Relaxed structures: In3BN4

One point defect at a time was put into In3BN4: B vacancy; In vacancy; H interstitial. The perfect cell has 64 atoms. Its lattice was held, and the atoms relaxed.

A neutral B vacancy in In3BN4 (P-43m), 64-atom cell, relaxed in r2SCAN:
{"group": "R3m", "cell": {"a": 13.127, "c": 16.077}, "sites": [["B", "3a", 0, 0, 0.5018], ["B", "9b", 0.0018, 0.5009, 0.501], ["B", "9b", 0.0037, 0.5018, 0.0001], ["In", "9b", 0.0788, 0.1576, 0.6722], ["In", "9b", 0.0835, 0.167, 0.1718], ["In", "9b", 0.1684, 0.0842, 0.3358], ["In", "9b", 0.1745, 0.0872, 0.8277], ["In", "18c", 0.0766, 0.4058, 0.6671], ["In", "18c", 0.0858, 0.4168, 0.1672], ["N", "3a", 0, 0, 0.4002], ["N", "3a", 0, 0, 0.7868], ["N", "9b", 0.001, 0.5005, 0.8999], ["N", "9b", 0.0056, 0.5028, 0.4002], ["N", "9b", 0.0675, 0.135, 0.5366], ["N", "9b", 0.0976, 0.1951, 0.0479], ["N", "9b", 0.2, 0.1, 0.2029], ["N", "9b", 0.2096, 0.1048, 0.6962], ["N", "18c", 0.029, 0.2639, 0.868], ["N", "18c", 0.0332, 0.2629, 0.3684]]}

A neutral B vacancy in In3BN4 (P-43m), 64-atom cell, relaxed in PBEsol:
{"group": "R3m", "cell": {"a": 13.091, "c": 16.033}, "sites": [["B", "3a", 0, 0, 0.5016], ["B", "9b", 0.0019, 0.5009, 0.5012], ["B", "9b", 0.004, 0.502, 0], ["In", "9b", 0.0788, 0.1576, 0.672], ["In", "9b", 0.0835, 0.1669, 0.172], ["In", "9b", 0.1685, 0.0842, 0.3358], ["In", "9b", 0.1748, 0.0874, 0.8278], ["In", "18c", 0.0766, 0.4056, 0.667], ["In", "18c", 0.0858, 0.4168, 0.1671], ["N", "3a", 0, 0, 0.4005], ["N", "3a", 0, 0, 0.787], ["N", "9b", 0.0011, 0.5005, 0.9003], ["N", "9b", 0.0056, 0.5028, 0.4006], ["N", "9b", 0.0673, 0.1345, 0.5363], ["N", "9b", 0.0976, 0.1953, 0.0479], ["N", "9b", 0.2005, 0.1003, 0.2029], ["N", "9b", 0.2096, 0.1048, 0.6963], ["N", "18c", 0.0296, 0.2643, 0.8679], ["N", "18c", 0.0336, 0.2632, 0.3682]]}

A neutral In vacancy in In3BN4 (P-43m), 64-atom cell, relaxed in r2SCAN:
{"group": "P-42m", "cell": {"a": 9.282, "c": 9.282}, "sites": [["B", "4n", 0.2482, 0.2482, 0.4998], ["B", "4n", 0.2518, 0.2518, 0], ["In", "1b", 0.5, 0.5, 0.5], ["In", "1c", 0, 0, 0.5], ["In", "1d", 0.5, 0.5, 0], ["In", "2e", 0, 0.5, 0], ["In", "2f", 0, 0.5, 0.5], ["In", "8o", 0.0002, 0.2446, 0.7597], ["In", "8o", 0.2491, 0.4991, 0.2525], ["N", "4n", 0.1466, 0.1466, 0.6058], ["N", "4n", 0.1586, 0.1586, 0.0996], ["N", "4n", 0.3513, 0.3513, 0.6003], ["N", "4n", 0.3541, 0.3541, 0.1034], ["N", "8o", 0.1457, 0.3489, 0.3974], ["N", "8o", 0.15, 0.355, 0.8971]]}

A neutral In vacancy in In3BN4 (P-43m), 64-atom cell, relaxed in PBEsol:
{"group": "P-42m", "cell": {"a": 9.256, "c": 9.256}, "sites": [["B", "4n", 0.2481, 0.2481, 0.5001], ["B", "4n", 0.2519, 0.2519, 0.9998], ["In", "1b", 0.5, 0.5, 0.5], ["In", "1c", 0, 0, 0.5], ["In", "1d", 0.5, 0.5, 0], ["In", "2e", 0, 0.5, 0], ["In", "2f", 0, 0.5, 0.5], ["In", "8o", 0.0001, 0.2446, 0.7597], ["In", "8o", 0.2491, 0.499, 0.2524], ["N", "4n", 0.147, 0.147, 0.6054], ["N", "4n", 0.158, 0.158, 0.0992], ["N", "4n", 0.3509, 0.3509, 0.6], ["N", "4n", 0.3534, 0.3534, 0.1028], ["N", "8o", 0.146, 0.3486, 0.3978], ["N", "8o", 0.1504, 0.3545, 0.8975]]}

A neutral H interstitial in In3BN4 (P-43m), 64-atom cell, relaxed in r2SCAN:
{"group": "R3m", "cell": {"a": 13.127, "c": 16.077}, "sites": [["B", "3a", 0, 0, 0.037], ["B", "3a", 0, 0, 0.5007], ["B", "9b", 0.0011, 0.5005, 0.5028], ["B", "9b", 0.1676, 0.3351, 0.3324], ["H", "3a", 0, 0, 0.9116], ["In", "9b", 0.0833, 0.1666, 0.6669], ["In", "9b", 0.0839, 0.1678, 0.1735], ["In", "9b", 0.1674, 0.0837, 0.3363], ["In", "9b", 0.1809, 0.0904, 0.8268], ["In", "18c", 0.0839, 0.4171, 0.1682], ["In", "18c", 0.0849, 0.4164, 0.6696], ["N", "3a", 0, 0, 0.3995], ["N", "3a", 0, 0, 0.8482], ["N", "9b", 0.0018, 0.5009, 0.4015], ["N", "9b", 0.066, 0.1321, 0.0392], ["N", "9b", 0.0678, 0.1356, 0.5347], ["N", "9b", 0.1669, 0.3338, 0.232], ["N", "9b", 0.1982, 0.0991, 0.2031], ["N", "9b", 0.1999, 0.1, 0.6967], ["N", "18c", 0.0304, 0.2649, 0.871], ["N", "18c", 0.0304, 0.2659, 0.3688]]}

A neutral H interstitial in In3BN4 (P-43m), 64-atom cell, relaxed in PBEsol:
{"group": "R3m", "cell": {"a": 13.091, "c": 16.033}, "sites": [["B", "3a", 0, 0, 0.0367], ["B", "3a", 0, 0, 0.5007], ["B", "9b", 0.0011, 0.5005, 0.5028], ["B", "9b", 0.1673, 0.3346, 0.3326], ["H", "3a", 0, 0, 0.9148], ["In", "9b", 0.0833, 0.1667, 0.6667], ["In", "9b", 0.084, 0.1679, 0.1733], ["In", "9b", 0.1673, 0.0837, 0.3361], ["In", "9b", 0.1805, 0.0902, 0.8271], ["In", "18c", 0.0839, 0.4171, 0.1681], ["In", "18c", 0.0846, 0.4162, 0.6696], ["N", "3a", 0, 0, 0.3998], ["N", "3a", 0, 0, 0.8504], ["N", "9b", 0.0018, 0.5009, 0.4018], ["N", "9b", 0.0661, 0.1323, 0.0387], ["N", "9b", 0.0675, 0.1351, 0.5345], ["N", "9b", 0.167, 0.3339, 0.2323], ["N", "9b", 0.1987, 0.0993, 0.2027], ["N", "9b", 0.2, 0.1, 0.6968], ["N", "18c", 0.031, 0.2653, 0.8708], ["N", "18c", 0.0312, 0.2662, 0.3685]]}
